Relaxed structures: BiInO2Te

In BiInO2Te, every In atom was replaced by Al, Ga or Y. Each began in the structure of BiInO2Te, and the atoms and the lattice relaxed within its symmetry.

BiGaO2Te (I4mm), held on the lattice of BiInO2Te, relaxed in LDA:
{"group": "I4mm", "cell": {"a": 3.809, "c": 12.568}, "sites": [["Bi", "2a", 0, 0, 0.3432], ["Ga", "2a", 0, 0, 0.6736], ["O", "4b", 0, 0.5, 0.2375], ["Te", "2a", 0, 0, 0.0081]]}
